Relaxed structures: ScBiSb2Te6

In a sheet of ScBiSb2Te6, every Te atom was replaced by S or Se. Each began in the structure of ScBiSb2Te6, and the atoms and the in-plane lattice relaxed within its symmetry.

A sheet of ScBiSb2S6, relaxed in r2SCAN:
10
Lattice="0 -7.0437 0 3.8463 0 0 0 0 19.425" pbc="T T F"
S 1.923 -1.293 6.388
S 0 -4.489 6.605
Sb 0 -2.261 7.732
Sb 1.923 -5.653 8.106
S 0 -6.783 9.76
S 1.923 -3.808 9.854
Sc 0 -4.821 11.464
Bi 1.923 -1.186 11.578
S 1.923 -5.897 12.788
S 0 -2.549 12.816

A sheet of ScBiSb2S6, relaxed in PBEsol:
10
Lattice="0 -6.8132 0 3.8306 0 0 0 0 19.425" pbc="T T F"
S 0 -4.409 6.547
S 1.915 -1.166 6.535
Sb 0 -2.246 7.893
Sb 1.915 -5.584 8.015
S 0 -6.62 9.725
S 1.915 -3.596 9.812
Sc 0 -4.611 11.417
Bi 1.915 -1.16 11.566
S 1.915 -5.608 12.732
S 0 -2.473 12.85
